Relaxed structures: Fe13Ni

Biaxial strain was applied to Fe13Ni in the (100) plane. Positive strain is tensile. Indices refer to the conventional cell of the ordered crystal (Amm2). On the hexagonal axes of the simpler crystal in which Fe and Ni aren't told apart, (100) is of the type {0001}. The atoms and the rest of the lattice relaxed, so that the only stress is the imposed one.

Fe13Ni (Amm2), spin-polarized, relaxed in r2SCAN (doubtful):
{"group": "Amm2", "cell": {"a": 4.273, "b": 2.435, "c": 32.404}, "sites": [["Fe", "2a", 0, 0, 0.0914], ["Fe", "2a", 0, 0, 0.2364], ["Fe", "2a", 0, 0, 0.3746], ["Fe", "2a", 0, 0, 0.5188], ["Fe", "2a", 0, 0, 0.664], ["Fe", "2a", 0, 0, 0.9462], ["Fe", "2b", 0.5, 0, 0.0519], ["Fe", "2b", 0.5, 0, 0.1969], ["Fe", "2b", 0.5, 0, 0.3354], ["Fe", "2b", 0.5, 0, 0.4794], ["Fe", "2b", 0.5, 0, 0.6246], ["Fe", "2b", 0.5, 0, 0.7678], ["Fe", "2b", 0.5, 0, 0.9065], ["Ni", "2a", 0, 0, 0.8062]]}

Fe13Ni (Amm2), -1.5% biaxial strain in the (100) plane, spin-polarized, relaxed in PBEsol (doubtful):
{"group": "Amm2", "cell": {"a": 3.903, "b": 2.384, "c": 29.304}, "sites": [["Fe", "2a", 0, 0, 0.0947], ["Fe", "2a", 0, 0, 0.2366], ["Fe", "2a", 0, 0, 0.3817], ["Fe", "2a", 0, 0, 0.5241], ["Fe", "2a", 0, 0, 0.666], ["Fe", "2a", 0, 0, 0.9524], ["Fe", "2b", 0.5, 0, 0.0478], ["Fe", "2b", 0.5, 0, 0.19], ["Fe", "2b", 0.5, 0, 0.3344], ["Fe", "2b", 0.5, 0, 0.477], ["Fe", "2b", 0.5, 0, 0.6189], ["Fe", "2b", 0.5, 0, 0.7615], ["Fe", "2b", 0.5, 0, 0.9061], ["Ni", "2a", 0, 0, 0.8089]]}

Fe13Ni (Amm2), -1.5% biaxial strain in the (100) plane, spin-polarized, relaxed in r2SCAN (doubtful):
{"group": "Amm2", "cell": {"a": 4.303, "b": 2.399, "c": 31.924}, "sites": [["Fe", "2a", 0, 0, 0.0912], ["Fe", "2a", 0, 0, 0.2363], ["Fe", "2a", 0, 0, 0.3746], ["Fe", "2a", 0, 0, 0.5188], ["Fe", "2a", 0, 0, 0.6638], ["Fe", "2a", 0, 0, 0.9463], ["Fe", "2b", 0.5, 0, 0.0521], ["Fe", "2b", 0.5, 0, 0.1967], ["Fe", "2b", 0.5, 0, 0.3358], ["Fe", "2b", 0.5, 0, 0.4796], ["Fe", "2b", 0.5, 0, 0.6245], ["Fe", "2b", 0.5, 0, 0.7674], ["Fe", "2b", 0.5, 0, 0.907], ["Ni", "2a", 0, 0, 0.806]]}

Fe13Ni (Amm2), -0.75% biaxial strain in the (100) plane, spin-polarized, relaxed in PBEsol (doubtful):
{"group": "Amm2", "cell": {"a": 3.89, "b": 2.402, "c": 29.528}, "sites": [["Fe", "2a", 0, 0, 0.0947], ["Fe", "2a", 0, 0, 0.2365], ["Fe", "2a", 0, 0, 0.3818], ["Fe", "2a", 0, 0, 0.5241], ["Fe", "2a", 0, 0, 0.6659], ["Fe", "2a", 0, 0, 0.9525], ["Fe", "2b", 0.5, 0, 0.0479], ["Fe", "2b", 0.5, 0, 0.1898], ["Fe", "2b", 0.5, 0, 0.3345], ["Fe", "2b", 0.5, 0, 0.4771], ["Fe", "2b", 0.5, 0, 0.6189], ["Fe", "2b", 0.5, 0, 0.7614], ["Fe", "2b", 0.5, 0, 0.9062], ["Ni", "2a", 0, 0, 0.8088]]}

Fe13Ni (Amm2), -0.75% biaxial strain in the (100) plane, spin-polarized, relaxed in r2SCAN (doubtful):
{"group": "Amm2", "cell": {"a": 4.287, "b": 2.417, "c": 32.167}, "sites": [["Fe", "2a", 0, 0, 0.0913], ["Fe", "2a", 0, 0, 0.2364], ["Fe", "2a", 0, 0, 0.3746], ["Fe", "2a", 0, 0, 0.5188], ["Fe", "2a", 0, 0, 0.6639], ["Fe", "2a", 0, 0, 0.9462], ["Fe", "2b", 0.5, 0, 0.052], ["Fe", "2b", 0.5, 0, 0.1968], ["Fe", "2b", 0.5, 0, 0.3356], ["Fe", "2b", 0.5, 0, 0.4795], ["Fe", "2b", 0.5, 0, 0.6246], ["Fe", "2b", 0.5, 0, 0.7676], ["Fe", "2b", 0.5, 0, 0.9067], ["Ni", "2a", 0, 0, 0.8061]]}

Fe13Ni (Amm2), +0.75% biaxial strain in the (100) plane, spin-polarized, relaxed in PBEsol (doubtful):
{"group": "Amm2", "cell": {"a": 3.867, "b": 2.439, "c": 29.974}, "sites": [["Fe", "2a", 0, 0, 0.0946], ["Fe", "2a", 0, 0, 0.2362], ["Fe", "2a", 0, 0, 0.382], ["Fe", "2a", 0, 0, 0.5243], ["Fe", "2a", 0, 0, 0.6656], ["Fe", "2a", 0, 0, 0.9527], ["Fe", "2b", 0.5, 0, 0.0479], ["Fe", "2b", 0.5, 0, 0.1895], ["Fe", "2b", 0.5, 0, 0.3347], ["Fe", "2b", 0.5, 0, 0.4773], ["Fe", "2b", 0.5, 0, 0.6187], ["Fe", "2b", 0.5, 0, 0.761], ["Fe", "2b", 0.5, 0, 0.9066], ["Ni", "2a", 0, 0, 0.8087]]}

Fe13Ni (Amm2), +0.75% biaxial strain in the (100) plane, spin-polarized, relaxed in r2SCAN (doubtful):
{"group": "Amm2", "cell": {"a": 4.256, "b": 2.453, "c": 32.653}, "sites": [["Fe", "2a", 0, 0, 0.0914], ["Fe", "2a", 0, 0, 0.2365], ["Fe", "2a", 0, 0, 0.3745], ["Fe", "2a", 0, 0, 0.5188], ["Fe", "2a", 0, 0, 0.6641], ["Fe", "2a", 0, 0, 0.9461], ["Fe", "2b", 0.5, 0, 0.0519], ["Fe", "2b", 0.5, 0, 0.197], ["Fe", "2b", 0.5, 0, 0.3352], ["Fe", "2b", 0.5, 0, 0.4793], ["Fe", "2b", 0.5, 0, 0.6247], ["Fe", "2b", 0.5, 0, 0.7679], ["Fe", "2b", 0.5, 0, 0.9063], ["Ni", "2a", 0, 0, 0.8063]]}

Fe13Ni (Amm2), +1.5% biaxial strain in the (100) plane, spin-polarized, relaxed in PBEsol (doubtful):
{"group": "Amm2", "cell": {"a": 3.855, "b": 2.457, "c": 30.197}, "sites": [["Fe", "2a", 0, 0, 0.0946], ["Fe", "2a", 0, 0, 0.2361], ["Fe", "2a", 0, 0, 0.382], ["Fe", "2a", 0, 0, 0.5244], ["Fe", "2a", 0, 0, 0.6654], ["Fe", "2a", 0, 0, 0.9529], ["Fe", "2b", 0.5, 0, 0.048], ["Fe", "2b", 0.5, 0, 0.1894], ["Fe", "2b", 0.5, 0, 0.3348], ["Fe", "2b", 0.5, 0, 0.4775], ["Fe", "2b", 0.5, 0, 0.6187], ["Fe", "2b", 0.5, 0, 0.7608], ["Fe", "2b", 0.5, 0, 0.9067], ["Ni", "2a", 0, 0, 0.8086]]}

Fe13Ni (Amm2), +1.5% biaxial strain in the (100) plane, spin-polarized, relaxed in r2SCAN (doubtful):
{"group": "Amm2", "cell": {"a": 4.24, "b": 2.472, "c": 32.896}, "sites": [["Fe", "2a", 0, 0, 0.0915], ["Fe", "2a", 0, 0, 0.2366], ["Fe", "2a", 0, 0, 0.3745], ["Fe", "2a", 0, 0, 0.5189], ["Fe", "2a", 0, 0, 0.6642], ["Fe", "2a", 0, 0, 0.946], ["Fe", "2b", 0.5, 0, 0.0518], ["Fe", "2b", 0.5, 0, 0.1971], ["Fe", "2b", 0.5, 0, 0.335], ["Fe", "2b", 0.5, 0, 0.4792], ["Fe", "2b", 0.5, 0, 0.6247], ["Fe", "2b", 0.5, 0, 0.768], ["Fe", "2b", 0.5, 0, 0.9061], ["Ni", "2a", 0, 0, 0.8065]]}

Fe13Ni (Amm2), +1.5% biaxial strain in the (100) plane, other dimensions held, spin-polarized, relaxed in PBEsol (doubtful):
{"group": "Amm2", "cell": {"a": 3.878, "b": 2.457, "c": 30.197}, "sites": [["Fe", "2a", 0, 0, 0.0946], ["Fe", "2a", 0, 0, 0.2361], ["Fe", "2a", 0, 0, 0.382], ["Fe", "2a", 0, 0, 0.5243], ["Fe", "2a", 0, 0, 0.6654], ["Fe", "2a", 0, 0, 0.9529], ["Fe", "2b", 0.5, 0, 0.048], ["Fe", "2b", 0.5, 0, 0.1894], ["Fe", "2b", 0.5, 0, 0.3348], ["Fe", "2b", 0.5, 0, 0.4775], ["Fe", "2b", 0.5, 0, 0.6187], ["Fe", "2b", 0.5, 0, 0.7609], ["Fe", "2b", 0.5, 0, 0.9068], ["Ni", "2a", 0, 0, 0.8086]]}

Fe13Ni (Amm2), +1.5% biaxial strain in the (100) plane, other dimensions held, spin-polarized, relaxed in r2SCAN (doubtful):
{"group": "Amm2", "cell": {"a": 4.272, "b": 2.472, "c": 32.896}, "sites": [["Fe", "2a", 0, 0, 0.0915], ["Fe", "2a", 0, 0, 0.2366], ["Fe", "2a", 0, 0, 0.3744], ["Fe", "2a", 0, 0, 0.5188], ["Fe", "2a", 0, 0, 0.6642], ["Fe", "2a", 0, 0, 0.9459], ["Fe", "2b", 0.5, 0, 0.0519], ["Fe", "2b", 0.5, 0, 0.1972], ["Fe", "2b", 0.5, 0, 0.335], ["Fe", "2b", 0.5, 0, 0.4792], ["Fe", "2b", 0.5, 0, 0.6248], ["Fe", "2b", 0.5, 0, 0.7681], ["Fe", "2b", 0.5, 0, 0.9061], ["Ni", "2a", 0, 0, 0.8064]]}
